Hf3Zr3Ge2N (P-31m)

This crystal was derived from Zr6C2N (P-31m) by replacing C by Ge, then making a 2 + 2 superlattice of Zr and Hf (0001) planes.

Our DFT code relaxed the cell in r2SCAN, with our DFT code's soft PAW datasets, plane waves to 500 eV, Gaussian smearing of 0.1 eV. A copy was also relaxed with the hybrid HSE06 (our DFT code) and PBEsol (our DFT code).

Computing times, on virtual CPUs of a shared AMD EPYC server
Method | k-points | One run
r2SCAN (our DFT code) | 6×6×3 | 71 s on 2 CPUs
PBEsol (our DFT code) | 6×6×3 | 72 s on 1 CPU
HLE17 (VASP) | 6×6×3 | not given
HSE06 (our DFT code) | 6×6×3 | 60 s on 12 CPUs
One run is the wall time to compute the 18-atom cell from scratch, at fixed geometry with those k-points, plus any analysis of its bands, orbitals and charges, which differs between methods.

HSE06 tends to make a metal's bands too wide and its moments too large, so a GGA is often nearer to measurement. The density of states is a broadened average over interpolated bands, and can be 20% or more from the value at the Fermi level itself.

The crystal is trigonal (P-31m). Its primitive cell in fractional coordinates:
a, b, c = 6.204, 6.204, 10.831 Å; α, β, γ = 90°, 90°, 120°
Ge 0.6667 0.3333 0.0035
Ge 0.6667 0.3333 0.4965
Ge 0.3333 0.6667 0.0035
Ge 0.3333 0.6667 0.4965
N 0 0 0.0067
N 0 0 0.4933
Hf 0 0.7053 0.1341
Hf 0 0.2947 0.3659
Hf 0.2947 0.2947 0.1341
Hf 0.7053 0.7053 0.3659
Hf 0.7053 0 0.1341
Hf 0.2947 0 0.3659
Zr 0 0.6998 0.633
Zr 0 0.3002 0.867
Zr 0.3002 0.3002 0.633
Zr 0.6998 0.6998 0.867
Zr 0.6998 0 0.633
Zr 0.3002 0 0.867

At 0 K, PBEsol finds no imaginary vibration at the zone centre.

Formation energy (eV/atom): r2SCAN gives −0.551, HSE06 gives −0.523, PBEsol gives −0.520
Volume per atom (Å³): r2SCAN gives 20.06, HSE06 gives 20.04, PBEsol gives 19.49
Density of states within 0.4 eV of E_F (states/eV per atom): r2SCAN gives 0.70, HSE06 gives 0.56, PBEsol gives 0.79

It has no band gap in r2SCAN, and the states at the Fermi level are mainly Zr d and Hf d. It has none in HSE06 either.